Relaxed structures: Mn3GaN

In Mn3GaN, the spins of the Mn atoms were started parallel, alternating in sign from one plane of Mn to the next, or absent. The atoms, the lattice and the sizes of the moments relaxed in each state.

Mn3GaN (Pm-3m), spins ferromagnetic, relaxed in PBE (VASP):
{"group": "Pm-3m", "cell": {"a": 3.773}, "sites": [["Ga", "1a", 0, 0, 0], ["Mn", "3c", 0, 0.5, 0.5], ["N", "1b", 0.5, 0.5, 0.5]]}

Mn3GaN (started in Pm-3m), spins alternating (111) planes, relaxed in PBE (VASP):
{"group": "R-3m", "cell": {"a": 5.288, "c": 6.84}, "sites": [["Ga", "3a", 0, 0, 0], ["Mn", "9e", 0, 0.5, 0], ["N", "3b", 0, 0, 0.5]]}

Mn3GaN (Pm-3m), no spin, relaxed in PBE (VASP):
{"group": "Pm-3m", "cell": {"a": 3.759}, "sites": [["Ga", "1a", 0, 0, 0], ["Mn", "3c", 0, 0.5, 0.5], ["N", "1b", 0.5, 0.5, 0.5]]}
